Computed properties of Mg2HgTe3 (Imm2)

This crystal was modelled from Cd2HgTe3 (Imm2; itself made from CdTe by substitution) by replacing Cd by Mg.

Method
The geometry is from PBE (VASP, 500 eV cutoff) under symmetry constraints. Single-point runs followed with r2SCAN+rVV10 (VASP). Values from the machine-learned potential PET-OMat-S follow a separate relaxation.

Computing times, on virtual CPUs of a shared server
Method | k-points | One run
PBE (VASP) | 8×8×8 | 5.7 min on 1 CPU
r2SCAN+rVV10 (VASP) | 8×8×8 | 13 min on 4 CPUs
PET-OMat-S | n/a | under 1 s on 1 CPU
One run is the wall time to compute the 6-atom cell from scratch, at fixed geometry with those k-points, plus any analysis of its bands, orbitals and charges, which differs between methods.

Spin-orbit coupling is left out of the properties listed below, though the crystal holds Hg and Te.

Properties
Property | Method and value
Band gap (eV) | PBE gives 1.11, r2SCAN+rVV10 gives 1.52
Formation energy (eV/atom) | PBE gives −0.628, PET-OMat-S gives −0.632
Volume per atom (Å³) | PBE gives 35.21, PET-OMat-S gives 35.27
Bulk modulus (GPa) | PET-OMat-S gives 35
Harmonic-mean electron mass (m_e) | PBE gives 0.119
Harmonic-mean hole mass (m_e) | PBE gives 0.28

In PBE the gap is direct; the valence edge is mainly Te p; the conduction edge is mainly Te s and Hg s.

Stability
At 0 K, PET-OMat-S finds no imaginary vibration in a supercell of 48 atoms.

Structure
The crystal is orthorhombic, Imm2 (No. 44), with a = 4.652 Å, b = 13.895 Å, c = 6.536 Å. Its sites are Mg 4d (0, 0.3324, 0.999); Te 4d (0, 0.1694, 0.255), 2b (0, 1/2, 0.241); Hg 2a (0, 0, 0.000). Mg has 4 Te at 2.82 Å; Hg has 4 Te at 2.88 to 2.89 Å.